Computed properties of Ga4AlIn3As8 (R3m)

Ga4AlIn3As8 was built from GaAlSb2 (R3m) by replacing 75% of the Al by In in an ordered pattern, then replacing Sb by As.

Method
Structure relaxed by LDA in our DFT code. Also run on that structure: the hybrid HSE06 (our DFT code). Relaxed separately: the machine-learned potential MACE-MPA-0.

Computing times, on virtual CPUs of a shared Intel Xeon (Granite Rapids) server
Method | k-points | One run
LDA (our DFT code) | 3×3×3 | 3 min on 1 CPU
SCAN (GPAW) | 3×3×3 | not given
HSE06 (our DFT code) | 2×2×2 | 4.5 min on 2 CPUs
MACE-MPA-0 | n/a | under 1 s on 1 CPU
One run is the wall time to compute the 16-atom cell from scratch, at fixed geometry with those k-points, plus any analysis of its bands, orbitals and charges, which differs between methods.

A review of the runs doubts the bulk modulus from LDA (our DFT code), as the k-mesh, or the interpolation on it, may be too coarse.

Structure
The crystal is trigonal (R3m). Its primitive cell in fractional coordinates:
a, b, c = 8.164, 8.164, 8.164 Å; α, β, γ = 59.92°, 120.08°, 120.08°
In 0.9998 0.9983 0.0002
In 0.9998 0.5002 0.4983
In 0.5017 0.5002 0.0002
Al 0.5 0 0.5
Ga 0.5001 0.5002 0.4999
Ga 0.5001 0.9999 0.0002
Ga 0.9996 0.5004 0.0004
Ga 0.9998 0.9999 0.4999
As 0.1299 0.8701 0.8701
As 0.1299 0.3701 0.3701
As 0.6251 0.8749 0.3749
As 0.6299 0.3701 0.8701
As 0.6147 0.3648 0.3853
As 0.6147 0.8853 0.8648
As 0.1196 0.3804 0.8804
As 0.1352 0.8853 0.3853

Stability
At 0 K, LDA finds no imaginary vibration at the zone centre.

Properties
Property | Method and value
Band gap (eV) | LDA gives 0.03, HSE06 gives 1.01
Formation energy (eV/atom) | LDA gives −0.259, MACE-MPA-0 gives −0.301
Volume per atom (Å³) | LDA gives 24.01, MACE-MPA-0 gives 25.96
Bulk modulus (GPa) | LDA gives 63, MACE-MPA-0 gives 57

The LDA gap is so narrow that the bands may be crossed or inverted.